GeSc2Se2Te2 (Pmm2)

GeSc2Se2Te2 was built from GeSb2Se2Te2 (Pmm2; itself made from GeSb2Te4 by substitution) by replacing Sb by Sc.

Method
GPAW relaxed the cell in PBE, with GPAW's PBE PAW data sets, plane waves to 550 eV, Gaussian smearing of 0.02 eV. A copy was also relaxed with the machine-learned potential PET-OMAD-S.

Computing times, on virtual CPUs of a shared server
Method | k-points | One run
PBE (GPAW) | 4×4×2 | 6.1 min on 4 CPUs
PET-OMAD-S | n/a | under 1 s on 1 CPU
One run is the wall time to compute the 14-atom cell from scratch, at fixed geometry with those k-points, plus any analysis of its bands, orbitals and charges, which differs between methods.

A machine-learned potential finds that this structure, once disturbed, distorts and gains at least 10 meV per atom.

Structure
Orthorhombic, Pmm2 (No. 25), with a = 5.666 Å, b = 5.740 Å, c = 11.536 Å
Ge 1a (0, 0, 0.9664), 1d (1/2, 1/2, 0.5012)
Se 1b (0, 1/2, 0.0123), 1a (0, 0, 0.7411), 1b (0, 1/2, 0.4906), 1c (1/2, 0, 0.5138)
Sc 1a (0, 0, 0.5040), 1c (1/2, 0, 0.7454), 1d (1/2, 1/2, 0.0032), 1b (0, 1/2, 0.2521)
Te 1a (0, 0, 0.2600), 1d (1/2, 1/2, 0.2508), 1c (1/2, 0, 0.0037), 1d (1/2, 1/2, 0.7554)

Stability
At 0 K, PET-OMAD-S finds it unstable, with imaginary vibration at the zone centre (down to 82i cm⁻¹).

Properties
Formation energy (eV/atom): PBE gives −0.968, PET-OMAD-S gives −0.986
Volume per atom (Å³): PBE gives 26.80, PET-OMAD-S gives 25.51